Relaxed structures: HfZrN2

Biaxial strain was applied to HfZrN2 in the (0001) plane. Positive strain is tensile. The atoms and the rest of the lattice relaxed, so that the only stress is the imposed one.

HfZrN2 (P-6m2), -1.5% biaxial strain in the (0001) plane, relaxed in PBE (Quantum ESPRESSO):
{"group": "P-6m2", "cell": {"a": 3.125, "c": 16.538}, "sites": [["Hf", "1b", 0, 0, 0.5], ["Hf", "2h", "1/3", "2/3", 0.3342], ["N", "2i", "2/3", "1/3", 0.0841], ["N", "2i", "2/3", "1/3", 0.2527], ["N", "2i", "2/3", "1/3", 0.4174], ["Zr", "1c", "1/3", "2/3", 0], ["Zr", "2g", 0, 0, 0.1675]]}

HfZrN2 (P-6m2), +1.5% biaxial strain in the (0001) plane, relaxed in PBE (Quantum ESPRESSO):
{"group": "P-6m2", "cell": {"a": 3.22, "c": 16.325}, "sites": [["Hf", "1b", 0, 0, 0.5], ["Hf", "2h", "1/3", "2/3", 0.334], ["N", "2i", "2/3", "1/3", 0.084], ["N", "2i", "2/3", "1/3", 0.2525], ["N", "2i", "2/3", "1/3", 0.4173], ["Zr", "1c", "1/3", "2/3", 0], ["Zr", "2g", 0, 0, 0.1674]]}

HfZrN2 (P-6m2), +3% biaxial strain in the (0001) plane, relaxed in PBE (Quantum ESPRESSO):
{"group": "P-6m2", "cell": {"a": 3.268, "c": 16.233}, "sites": [["Hf", "1b", 0, 0, 0.5], ["Hf", "2h", "1/3", "2/3", 0.3339], ["N", "2i", "2/3", "1/3", 0.0839], ["N", "2i", "2/3", "1/3", 0.2523], ["N", "2i", "2/3", "1/3", 0.4173], ["Zr", "1c", "1/3", "2/3", 0], ["Zr", "2g", 0, 0, 0.1673]]}

HfZrN2 (P-6m2), +3% biaxial strain in the (0001) plane, other dimensions held, relaxed in PBE (Quantum ESPRESSO):
{"group": "P-6m2", "cell": {"a": 3.268, "c": 16.424}, "sites": [["Hf", "1b", 0, 0, 0.5], ["Hf", "2h", "1/3", "2/3", 0.334], ["N", "2i", "2/3", "1/3", 0.084], ["N", "2i", "2/3", "1/3", 0.2525], ["N", "2i", "2/3", "1/3", 0.4173], ["Zr", "1c", "1/3", "2/3", 0], ["Zr", "2g", 0, 0, 0.1673]]}
